Relaxed structures: AlB2N2P

In AlB2N2P, every Al atom was replaced by Ga or In. Each began in the structure of AlB2N2P, and the atoms and the lattice relaxed within its symmetry.

GaB2N2P (P3m1), unstable to distortion according to a learned potential, relaxed in LAK (VASP):
{"group": "P3m1", "cell": {"a": 3.044, "c": 7.484}, "sites": [["B", "1b", "1/3", "2/3", 0.0471], ["B", "1c", "2/3", "1/3", 0.331], ["Ga", "1a", 0, 0, 0.6345], ["N", "1b", "1/3", "2/3", 0.2574], ["N", "1c", "2/3", "1/3", 0.5312], ["P", "1a", 0, 0, 0.9487]]}

InB2N2P (P3m1), unstable to distortion according to a learned potential, relaxed in LAK (VASP):
{"group": "P3m1", "cell": {"a": 3.177, "c": 7.851}, "sites": [["B", "1b", "1/3", "2/3", 0.0541], ["B", "1c", "2/3", "1/3", 0.3269], ["In", "1a", 0, 0, 0.6411], ["N", "1b", "1/3", "2/3", 0.2521], ["N", "1c", "2/3", "1/3", 0.5116], ["P", "1a", 0, 0, 0.9643]]}

InB2N2P (P3m1), unstable to distortion according to a learned potential, relaxed in LDA (CP2K):
{"group": "P3m1", "cell": {"a": 3.102, "c": 7.76}, "sites": [["B", "1b", "1/3", "2/3", 0.0546], ["B", "1c", "2/3", "1/3", 0.3242], ["In", "1a", 0, 0, 0.644], ["N", "1b", "1/3", "2/3", 0.2528], ["N", "1c", "2/3", "1/3", 0.5105], ["P", "1a", 0, 0, 0.9639]]}

GaB2N2P (P3m1), held on the lattice of AlB2N2P, relaxed in LAK (VASP):
{"group": "P3m1", "cell": {"a": 3.004, "c": 7.441}, "sites": [["B", "1b", "1/3", "2/3", 0.0474], ["B", "1c", "2/3", "1/3", 0.3303], ["Ga", "1a", 0, 0, 0.6353], ["N", "1b", "1/3", "2/3", 0.2579], ["N", "1c", "2/3", "1/3", 0.531], ["P", "1a", 0, 0, 0.9481]]}
